Relaxed structures: Y3ZrO

In Y3ZrO, one Zr atom in 7 was replaced by Ti, Hf or W. All runs used one cell of 35 atoms, in which the atoms and the lattice relaxed.

Y3ZrO (R-3m), relaxed in r2SCAN:
{"group": "R-3m", "cell": {"a": 6.851, "c": 8.386}, "sites": [["O", "3b", 0, 0, 0.5], ["Y", "9e", 0, 0.5, 0], ["Zr", "3a", 0, 0, 0]]}

Y3ZrO (R-3m), relaxed in PBEsol:
{"group": "R-3m", "cell": {"a": 6.75, "c": 8.263}, "sites": [["O", "3b", 0, 0, 0.5], ["Y", "9e", 0, 0.5, 0], ["Zr", "3a", 0, 0, 0]]}

Ti substituting for Zr in Y3ZrO (R-3m), 1 in 7, spin-polarized, relaxed in r2SCAN:
{"group": "R-3", "cell": {"a": 18.187, "c": 8.429}, "sites": [["O", "3b", 0, 0, 0.5], ["O", "18f", 0.0466, 0.2357, 0.1659], ["Ti", "3a", 0, 0, 0], ["Y", "9e", 0, 0.5, 0], ["Y", "18f", 0.0228, 0.1188, 0.3329], ["Y", "18f", 0.0237, 0.6184, 0.3326], ["Y", "18f", 0.0718, 0.858, 0.9997], ["Zr", "18f", 0.0477, 0.2393, 0.6639]]}

Ti substituting for Zr in Y3ZrO (R-3m), 1 in 7, spin-polarized, relaxed in PBEsol:
{"group": "R-3", "cell": {"a": 17.838, "c": 8.254}, "sites": [["O", "3b", 0, 0, 0.5], ["O", "18f", 0.0474, 0.237, 0.1658], ["Ti", "3a", 0, 0, 0], ["Y", "9e", 0, 0.5, 0], ["Y", "18f", 0.0236, 0.6187, 0.3344], ["Y", "18f", 0.0239, 0.1189, 0.3332], ["Y", "18f", 0.0711, 0.8575, 0.0002], ["Zr", "18f", 0.0476, 0.2384, 0.6659]]}

Hf substituting for Zr in Y3ZrO (R-3m), 1 in 7, relaxed in r2SCAN:
{"group": "R-3", "cell": {"a": 18.117, "c": 8.381}, "sites": [["Hf", "3a", 0, 0, 0], ["O", "3b", 0, 0, 0.5], ["O", "18f", 0.0476, 0.2379, 0.1665], ["Y", "9e", 0, 0.5, 0], ["Y", "18f", 0.0238, 0.1188, 0.3328], ["Y", "18f", 0.0238, 0.6189, 0.3338], ["Y", "18f", 0.0712, 0.8575, 0.0001], ["Zr", "18f", 0.0477, 0.2384, 0.6661]]}

Hf substituting for Zr in Y3ZrO (R-3m), 1 in 7, relaxed in PBEsol:
{"group": "R-3", "cell": {"a": 17.853, "c": 8.259}, "sites": [["Hf", "3a", 0, 0, 0], ["O", "3b", 0, 0, 0.5], ["O", "18f", 0.0476, 0.238, 0.1666], ["Y", "9e", 0, 0.5, 0], ["Y", "18f", 0.0238, 0.6189, 0.3337], ["Y", "18f", 0.0238, 0.1188, 0.3329], ["Y", "18f", 0.0712, 0.8574, 0.0001], ["Zr", "18f", 0.0477, 0.2383, 0.6663]]}

W substituting for Zr in Y3ZrO (R-3m), 1 in 7, relaxed in r2SCAN:
{"group": "R-3", "cell": {"a": 18.037, "c": 8.347}, "sites": [["O", "3b", 0, 0, 0.5], ["O", "18f", 0.0472, 0.2366, 0.1655], ["W", "3a", 0, 0, 0], ["Y", "9e", 0, 0.5, 0], ["Y", "18f", 0.0222, 0.1165, 0.3284], ["Y", "18f", 0.0229, 0.6174, 0.3373], ["Y", "18f", 0.069, 0.8602, 0.0023], ["Zr", "18f", 0.047, 0.2381, 0.6654]]}

W substituting for Zr in Y3ZrO (R-3m), 1 in 7, relaxed in PBEsol:
{"group": "R-3", "cell": {"a": 17.778, "c": 8.227}, "sites": [["O", "3b", 0, 0, 0.5], ["O", "18f", 0.0473, 0.2369, 0.1658], ["W", "3a", 0, 0, 0], ["Y", "9e", 0, 0.5, 0], ["Y", "18f", 0.0226, 0.1168, 0.3286], ["Y", "18f", 0.023, 0.6176, 0.3369], ["Y", "18f", 0.0692, 0.86, 0.0019], ["Zr", "18f", 0.0471, 0.2382, 0.6653]]}
